Crystal record: Sc4HfRu (P4/mmm)

The starting structure is a calculated one from the Alexandria database (agm005932885).

The geometry is from r2SCAN (our DFT code, 500 eV cutoff) under symmetry constraints. Values from the hybrid HSE06 (our DFT code) follow a separate relaxation.

Computing times, on virtual CPUs of a shared AMD EPYC server
Method | k-points | One run
r2SCAN (our DFT code) | 13×13×3 | 38 s on 1 CPU
r2SCAN+rVV10 (our DFT code) | 13×13×3 | 27 s on 1 CPU
TM (VASP) | 13×13×3 | not given
HSE06 (our DFT code) | 11×11×3 | 38 s on 6 CPUs
PBEsol+DMFT (w2dynamics) | 12×12×4 | not given
One run is the wall time to compute the 6-atom cell from scratch, at fixed geometry with those k-points, plus any analysis of its bands, orbitals and charges, which differs between methods. DMFT's k-points and times are for primitive cells, which can have fewer atoms, and one run covers its bands and all the iterations of its loop.

The plasma energy is the unscreened one, from the bands' slopes on the Fermi surface, which was sampled on a fine grid of its own, and not on the k-mesh. It is not the plasmon's energy, which is shifted by transitions between bands. Among metals that have been measured, Drude fits to optical data mostly come within 10% of such values for simple and noble metals. They are up to about 40% lower for transition metals and their compounds, and lower still for strongly correlated ones. The mean over directions is a root mean square, and can be far from the value in any one direction: here the values in the basal plane and along c differ by a factor of up to 1.7. Spin-orbit coupling can matter with Hf: in tests on metals with 5d elements, it lowered the plasma energy by 5% typically and 17% at most. The resistivity is only the part that phonons cause in a perfect, ordered crystal, by the Boltzmann equation with harmonic phonons and no thermal expansion. In tests, half of 74 compounds measured 1.1 to 2 times r2SCAN's value, or 1.2 to 2.1 times PBEsol's, in part from their defects. A quarter measured more, carbides often several times as much, and a few about a third less than was computed. Spin-orbit coupling is left out, and can matter with Hf: in tests with Ta, W, Re, Ir and Pt, leaving it out put the resistivity 4 to 36% low. With a mean free path under about 3 nm a real metal's resistivity begins to saturate. That is left out, and may be why PBEsol puts titanium's and vanadium's about 25% high. Vanadium's is 60% high in r2SCAN, which makes its coupling too strong. The mean over directions is the inverse of the mean conductivity, and is near a polycrystal's value. HSE06 tends to make a metal's bands too wide and its moments too large, so a GGA is often nearer to measurement.

The crystal is tetragonal (P4/mmm). Its primitive cell in extended XYZ format, in Å:
6
Lattice="3.2351 0 0 0 3.2351 0 0 0 12.5643" pbc="T T T"
Sc 0 0 4.768
Sc 0 0 7.797
Sc 1.618 1.618 2.161
Sc 1.618 1.618 10.403
Ru 1.618 1.618 6.282
Hf 0 0 0

Property | r2SCAN | HSE06
Formation energy (eV/atom) | −0.234 | −0.301
Volume per atom (Å³) | 21.92 | 22.09
Resistivity from phonons at 300 K (mean over directions), in μΩ cm | 92.2 | n/a
Drude plasma energy (mean over directions), in eV | 2.71 | n/a

It has no band gap in r2SCAN, and the states at the Fermi level are mainly Sc d. It has none in HSE06 either. LDA in the program VASP disagrees on the volume per atom, giving 20.20 Å³. Dynamical mean-field theory (PBEsol+DMFT in w2dynamics; U = 4.7 eV and J = 0.62 eV on Ru d) describes the paramagnet at 600 K. Such results depend on U and J. The paramagnet is a Fermi liquid. It has a mass enhancement of 1.0 and no large unscreened d moment.

At 0 K, r2SCAN finds no imaginary vibration in a supercell of 192 atoms.